Relaxed structures: GeTe

In GeTe, a fraction x of the Ge atoms was replaced by Sn. Every composition used one cell of 8 atoms with 4 of these sites, and the atoms and the lattice relaxed.

GeTe (P3m1), relaxed in vdW-DF3-opt2 (Quantum ESPRESSO):
{"group": "P3m1", "cell": {"a": 3.963, "c": 4.457}, "sites": [["Ge", "1a", 0, 0, 0.9904], ["Te", "1b", "1/3", "2/3", 0.3389]]}

SnGe3Te4 (P3m1), relaxed in vdW-DF3-opt2 (Quantum ESPRESSO):
{"group": "P3m1", "cell": {"a": 8.048, "c": 4.496}, "sites": [["Ge", "3d", 0.0003, 0.5001, 0.998], ["Sn", "1a", 0, 0, 0.9558], ["Te", "1c", "2/3", "1/3", 0.3404], ["Te", "3d", 0.1712, 0.3424, 0.3424]]}

SnGeTe2 (Pm), relaxed in r2SCAN+rVV10 (our DFT code):
{"group": "Pm", "cell": {"a": 4.657, "b": 4.055, "c": 7.051, "beta": 90.02}, "sites": [["Ge", "1b", 0.9896, 0.5, 0.5001], ["Sn", "1a", 0.028, 0, 0.9993], ["Te", "1a", 0.662, 0, 0.6576], ["Te", "1b", 0.6618, 0.5, 0.1764]]}

SnGeTe2 (Pm), relaxed in rVV10 (our DFT code):
{"group": "Pm", "cell": {"a": 4.559, "b": 4.172, "c": 7.258, "beta": 90.08}, "sites": [["Ge", "1b", 0.9963, 0.5, 0.5007], ["Sn", "1a", 0.0346, 0, 0.9989], ["Te", "1a", 0.655, 0, 0.6566], ["Te", "1b", 0.6555, 0.5, 0.1771]]}

SnGeTe2 (Pm), relaxed in vdW-DF3-opt2 (Quantum ESPRESSO):
{"group": "Pm", "cell": {"a": 4.52, "b": 4.076, "c": 7.097, "beta": 90.09}, "sites": [["Ge", "1b", 0.9955, 0.5, 0.5006], ["Sn", "1a", 0.0361, 0, 0.999], ["Te", "1a", 0.6548, 0, 0.6567], ["Te", "1b", 0.6549, 0.5, 0.1771]]}

Sn3GeTe4 (P3m1), relaxed in r2SCAN+rVV10 (our DFT code):
{"group": "P3m1", "cell": {"a": 8.248, "c": 4.676}, "sites": [["Ge", "1c", "2/3", "1/3", 0.0153], ["Sn", "3d", 0.1659, 0.3317, 0.979], ["Te", "1b", "1/3", "2/3", 0.34], ["Te", "3d", 0.3439, 0.1719, 0.3417]]}

Sn3GeTe4 (P3m1), relaxed in rVV10 (our DFT code):
{"group": "P3m1", "cell": {"a": 8.484, "c": 4.576}, "sites": [["Ge", "1c", "2/3", "1/3", 0.9914], ["Sn", "3d", 0.1657, 0.3314, 0.0283], ["Te", "1b", "1/3", "2/3", 0.6533], ["Te", "3d", 0.3445, 0.1723, 0.6511]]}

Sn3GeTe4 (P3m1), relaxed in vdW-DF3-opt2 (Quantum ESPRESSO):
{"group": "P3m1", "cell": {"a": 8.294, "c": 4.532}, "sites": [["Ge", "1c", "2/3", "1/3", 0.9905], ["Sn", "3d", 0.1658, 0.3317, 0.0299], ["Te", "1b", "1/3", "2/3", 0.6515], ["Te", "3d", 0.3445, 0.1723, 0.6504]]}

SnTe (P3m1), relaxed in r2SCAN+rVV10 (our DFT code):
{"group": "P3m1", "cell": {"a": 4.184, "c": 4.696}, "sites": [["Sn", "1a", 0, 0, 0.0151], ["Te", "1b", "1/3", "2/3", 0.6556]]}

SnTe (P3m1), relaxed in rVV10 (our DFT code):
{"group": "P3m1", "cell": {"a": 4.301, "c": 4.589}, "sites": [["Sn", "1a", 0, 0, 0.023], ["Te", "1b", "1/3", "2/3", 0.6477]]}

SnTe (P3m1), relaxed in vdW-DF3-opt2 (Quantum ESPRESSO):
{"group": "P3m1", "cell": {"a": 4.204, "c": 4.536}, "sites": [["Sn", "1a", 0, 0, 0.975], ["Te", "1b", "1/3", "2/3", 0.3543]]}
